Relaxed structures: SnSe2O6

In SnSe2O6, one Sn atom in 4 was replaced by Al, V or In. All runs used one cell of 36 atoms, in which the atoms and the lattice relaxed.

SnSe2O6 (Pa-3), relaxed in PBE (VASP):
{"group": "Pa-3", "cell": {"a": 8.385}, "sites": [["O", "24d", 0.0352, 0.743, 0.4617], ["Se", "8c", 0.1695, 0.6695, 0.8305], ["Sn", "4a", 0, 0, 0]]}

Al substituting for Sn in SnSe2O6 (Pa-3), 1 in 4, spin-polarized, relaxed in PBE (VASP):
{"group": "R-3", "cell": {"a": 11.681, "c": 14.462}, "sites": [["Al", "3a", 0, 0, 0], ["O", "18f", 0.0041, 0.3004, 0.2526], ["O", "18f", 0.0282, 0.7799, 0.2279], ["O", "18f", 0.0392, 0.1493, 0.9244], ["O", "18f", 0.0489, 0.1468, 0.3911], ["Se", "6c", 0, 0, 0.3315], ["Se", "18f", 0.0635, 0.6015, 0.7763], ["Sn", "9e", 0, 0.5, 0]]}

V substituting for Sn in SnSe2O6 (Pa-3), 1 in 4, spin-polarized, relaxed in PBE (VASP):
{"group": "R-3", "cell": {"a": 11.762, "c": 14.387}, "sites": [["O", "18f", 0.0019, 0.7105, 0.2427], ["O", "18f", 0.0301, 0.7725, 0.7256], ["O", "18f", 0.0404, 0.1511, 0.4231], ["O", "18f", 0.0689, 0.1477, 0.8928], ["Se", "6c", 0, 0, 0.1674], ["Se", "18f", 0.059, 0.6052, 0.2735], ["Sn", "9d", 0, 0.5, 0.5], ["V", "3b", 0, 0, 0.5]]}

In substituting for Sn in SnSe2O6 (Pa-3), 1 in 4, spin-polarized, relaxed in PBE (VASP):
{"group": "R-3", "cell": {"a": 11.925, "c": 14.61}, "sites": [["In", "3a", 0, 0, 0], ["O", "18f", 0.0032, 0.2804, 0.2548], ["O", "18f", 0.0319, 0.7486, 0.2277], ["O", "18f", 0.0427, 0.1646, 0.913], ["O", "18f", 0.0563, 0.9112, 0.3852], ["Se", "6c", 0, 0, 0.3267], ["Se", "18f", 0.0506, 0.6126, 0.7766], ["Sn", "9e", 0, 0.5, 0]]}
